Relaxed structures: BaTiBi3

In BaTiBi3, one Ba atom in 6 was replaced by Ca, Rb or Sr. All runs used one cell of 30 atoms, in which the atoms and the lattice relaxed.

BaTiBi3 (P63/mmc), relaxed in r2SCAN:
{"group": "P6_3/mmc", "cell": {"a": 7.62, "c": 6.371}, "sites": [["Ba", "2d", "1/3", "2/3", 0.75], ["Bi", "6h", 0.1788, 0.3576, 0.25], ["Ti", "2a", 0, 0, 0]]}

BaTiBi3 (P63/mmc), relaxed in PBEsol:
{"group": "P6_3/mmc", "cell": {"a": 7.507, "c": 6.234}, "sites": [["Ba", "2c", "1/3", "2/3", 0.25], ["Bi", "6h", 0.1813, 0.3626, 0.75], ["Ti", "2a", 0, 0, 0]]}

Ca substituting for Ba in BaTiBi3 (P63/mmc), 1 in 6, relaxed in r2SCAN:
{"group": "R32", "cell": {"a": 13.135, "c": 19.057}, "sites": [["Ba", "6c", 0, 0, 0.1666], ["Ba", "9d", 0, 0.3322, 0], ["Bi", "9d", 0, 0.8449, 0], ["Bi", "9e", 0, 0.4865, 0.5], ["Bi", "18f", 0.0018, 0.8489, 0.3359], ["Bi", "18f", 0.0057, 0.4907, 0.1674], ["Ca", "3b", 0, 0, 0.5], ["Ti", "18f", 0.0001, 0.6687, 0.7498]]}

Ca substituting for Ba in BaTiBi3 (P63/mmc), 1 in 6, relaxed in PBEsol:
{"group": "R32", "cell": {"a": 12.993, "c": 18.541}, "sites": [["Ba", "6c", 0, 0, 0.332], ["Ba", "9e", 0, 0.3334, 0.5], ["Bi", "9d", 0, 0.4812, 0], ["Bi", "9e", 0, 0.8487, 0.5], ["Bi", "18f", 0.0008, 0.8499, 0.8381], ["Bi", "18f", 0.0046, 0.4894, 0.6674], ["Ca", "3a", 0, 0, 0], ["Ti", "18f", 0.0022, 0.6632, 0.9163]]}

Rb substituting for Ba in BaTiBi3 (P63/mmc), 1 in 6, relaxed in r2SCAN:
{"group": "R32", "cell": {"a": 13.19, "c": 19.149}, "sites": [["Ba", "6c", 0, 0, 0.1675], ["Ba", "9d", 0, 0.3338, 0], ["Bi", "9d", 0, 0.8477, 0], ["Bi", "9e", 0, 0.4871, 0.5], ["Bi", "18f", 0.0006, 0.4884, 0.1648], ["Bi", "18f", 0.0018, 0.8449, 0.6674], ["Rb", "3b", 0, 0, 0.5], ["Ti", "18f", 0.0014, 0.67, 0.0835]]}

Rb substituting for Ba in BaTiBi3 (P63/mmc), 1 in 6, relaxed in PBEsol:
{"group": "R32", "cell": {"a": 12.994, "c": 18.739}, "sites": [["Ba", "6c", 0, 0, 0.3329], ["Ba", "9e", 0, 0.333, 0.5], ["Bi", "9d", 0, 0.4852, 0], ["Bi", "9e", 0, 0.8495, 0.5], ["Bi", "18f", 0.0005, 0.4855, 0.6649], ["Bi", "18f", 0.0012, 0.8476, 0.1677], ["Rb", "3a", 0, 0, 0], ["Ti", "18f", 0.0012, 0.6649, 0.2501]]}

Sr substituting for Ba in BaTiBi3 (P63/mmc), 1 in 6, relaxed in r2SCAN:
{"group": "R32", "cell": {"a": 13.152, "c": 19.119}, "sites": [["Ba", "6c", 0, 0, 0.3337], ["Ba", "9e", 0, 0.3325, 0.5], ["Bi", "9d", 0, 0.4884, 0], ["Bi", "9e", 0, 0.8446, 0.5], ["Bi", "18f", 0.0012, 0.8477, 0.834], ["Bi", "18f", 0.0028, 0.4885, 0.6671], ["Sr", "3a", 0, 0, 0], ["Ti", "18f", 0.0003, 0.6656, 0.5833]]}

Sr substituting for Ba in BaTiBi3 (P63/mmc), 1 in 6, relaxed in PBEsol:
{"group": "R32", "cell": {"a": 12.99, "c": 18.647}, "sites": [["Ba", "6c", 0, 0, 0.167], ["Ba", "9d", 0, 0.3331, 0], ["Bi", "9d", 0, 0.848, 0], ["Bi", "9e", 0, 0.4845, 0.5], ["Bi", "18f", 0.0006, 0.8491, 0.3349], ["Bi", "18f", 0.0023, 0.4867, 0.167], ["Sr", "3b", 0, 0, 0.5], ["Ti", "18f", 0.0005, 0.6681, 0.7499]]}
